Monoclinic Ta2V4FeIr from first principles

This crystal was derived from V6FeIr (Pm-3) by replacing 33.3% of the V by Ta in an ordered pattern.

The geometry is from r2SCAN (500 eV cutoff) under symmetry constraints. Values from the hybrid HSE06, PBEsol and the machine-learned potential PET-OMat-S follow a separate relaxation.

Computing times, on virtual CPUs of a shared AMD EPYC server
Method | k-points | One run
r2SCAN | 9×9×9 | 2.7 min on 2 CPUs
PBEsol | 9×9×9 | 3.1 min on 1 CPU
r2SCAN+rVV10 | 9×9×9 | 2.8 min on 1 CPU
HSE06 | 7×7×7 | 2.1 min on 8 CPUs
PET-OMat-S | n/a | under 1 s on 1 CPU
One run is the wall time to compute the 8-atom cell from scratch, at fixed geometry with those k-points, plus any analysis of its bands, orbitals and charges, which differs between methods.

The properties listed below are for a state with no moment on Fe. HSE06 tends to make a metal's bands too wide and its moments too large, so a GGA is often nearer to measurement. The density of states is a broadened average over interpolated bands, and can be 20% or more from the value at the Fermi level itself.

Monoclinic, Pm (No. 6), with a = 4.846 Å, b = 4.809 Å, c = 4.871 Å, β = 90.1°
Ta 1b (0.241, 1/2, 0.002), 1a (0.505, 0, 0.752)
V 1b (0.749, 1/2, 0.003), 1a (0.504, 0, 0.249), 2c (0.999, 0.246, 0.497)
Fe 1a (0.998, 0, 0.004)
Ir 1b (0.504, 1/2, 0.496)

Property | r2SCAN | HSE06 | PBEsol | PET-OMat-S
Formation energy (eV/atom) | −0.242 | −0.162 | −0.287 | −0.265
Volume per atom (Å³) | 14.19 | 14.01 | 13.96 | 14.45
Bulk modulus (GPa) | 240 | n/a | 243 | 221
Density of states within 0.4 eV of E_F (states/eV per atom) | 0.71 | 0.46 | 0.80 | n/a
Shear modulus (GPa) | 115 | n/a | 116 | 93
Debye temperature from elasticity (K) | 426 | n/a | 427 | 386

It has no band gap in r2SCAN. It has none in HSE06 either.

At 0 K, PBEsol finds no imaginary vibration at the zone centre. Its r2SCAN energy of mixing from V6FeIr and Ta6FeIr in the Pm-3 structure is +42 meV/atom.